Monoclinic Cu3In2GaO6 from first principles

This crystal was built from Cu3In2AlO6 (C2/m; itself made from CuInO2 by substitution) by replacing Al by Ga.

PBEsol: plane-wave DFT (Quantum ESPRESSO), gave the structure
MACE-MPA-0: machine-learned potential, relaxed for itself
r2SCAN: meta-GGA DFT (GPAW), at the PBEsol geometry

Computing times, on virtual CPUs of a shared server
Method | k-points | One run
PBEsol (Quantum ESPRESSO) | 8×4×8 | 3.1 min on 16 CPUs
r2SCAN (GPAW) | 8×4×8 | not given
MACE-MPA-0 | n/a | under 1 s on 1 CPU
One run is the wall time to compute the 12-atom cell from scratch, at fixed geometry with those k-points, plus any analysis of its bands, orbitals and charges, which differs between methods.

The crystal is monoclinic (C2/m). Its primitive cell in POSCAR format:
Cu3In2GaO6
1.0
0 3.1789 0
-2.0775 0 6.4568
7.4157 -1.5894 -0.0936
O Ga Cu In
6 1 3 2
Direct
0.0636 0.3061 0.1271
0.5861 0.9948 0.1722
0.4139 0.0052 0.8278
0.9364 0.6939 0.8729
0.7348 0.6585 0.4696
0.2652 0.3415 0.5304
0 0 0
0.6577 0.8206 0.3153
0 0.5 0
0.3423 0.1794 0.6847
0.3354 0.6763 0.6709
0.6646 0.3237 0.3291

In has 6 O at 2.16 to 2.18 Å; Ga has 6 O at 1.99 to 2.05 Å.

At 0 K, MACE-MPA-0 finds no imaginary vibration in a supercell of 24 atoms.

Property | Method and value
Band gap (eV) | PBEsol gives 0.50, r2SCAN gives 0.81
Formation energy (eV/atom) | PBEsol gives −1.227, MACE-MPA-0 gives −1.321
Volume per atom (Å³) | PBEsol gives 12.63, MACE-MPA-0 gives 13.37
Bulk modulus (GPa) | MACE-MPA-0 gives 122
Harmonic-mean electron mass (m_e) | PBEsol gives 0.489

In PBEsol the gap is indirect; the valence edge is mainly Cu d; the conduction edge is mainly Cu d, In s and O s. Local-orbital PBE in the program CP2K disagrees on the band gap, giving 0.14 eV.